Relaxed structures: NaBiO2

A uniaxial stress strained NaBiO2 along [001]. Positive strain is tensile. The atoms and the rest of the lattice relaxed, so that the only stress is the imposed one.

NaBiO2 (C2/c), -1.5% uniaxial strain along [001], relaxed in PBE (VASP):
{"group": "C2/c", "cell": {"a": 7.341, "b": 7.354, "c": 5.893, "beta": 126.45}, "sites": [["Bi", "4e", 0, 0.1164, 0.75], ["Na", "4e", 0, 0.3746, 0.25], ["O", "8f", 0.2141, 0.0785, 0.2462]]}

NaBiO2 (C2/c), -0.75% uniaxial strain along [001], relaxed in PBE (VASP):
{"group": "C2/c", "cell": {"a": 7.347, "b": 7.33, "c": 5.937, "beta": 126.66}, "sites": [["Bi", "4e", 0, 0.1157, 0.75], ["Na", "4e", 0, 0.374, 0.25], ["O", "8f", 0.214, 0.0797, 0.2456]]}

NaBiO2 (C2/c), +0.75% uniaxial strain along [001], relaxed in PBE (VASP):
{"group": "C2/c", "cell": {"a": 7.356, "b": 7.286, "c": 6.027, "beta": 127.04}, "sites": [["Bi", "4e", 0, 0.1143, 0.75], ["Na", "4e", 0, 0.3729, 0.25], ["O", "8f", 0.2137, 0.0819, 0.2441]]}

NaBiO2 (C2/c), +1.5% uniaxial strain along [001], relaxed in PBE (VASP):
{"group": "C2/c", "cell": {"a": 7.357, "b": 7.265, "c": 6.072, "beta": 127.2}, "sites": [["Bi", "4e", 0, 0.1135, 0.25], ["Na", "4e", 0, 0.3725, 0.75], ["O", "8f", 0.2136, 0.0831, 0.7433]]}

NaBiO2 (C2/c), +1.5% uniaxial strain along [001], other dimensions held, relaxed in PBE (VASP):
{"group": "C2/c", "cell": {"a": 7.392, "b": 7.307, "c": 6.072, "beta": 127.27}, "sites": [["Bi", "4e", 0, 0.1128, 0.25], ["Na", "4e", 0, 0.3726, 0.75], ["O", "8f", 0.2129, 0.0821, 0.7435]]}
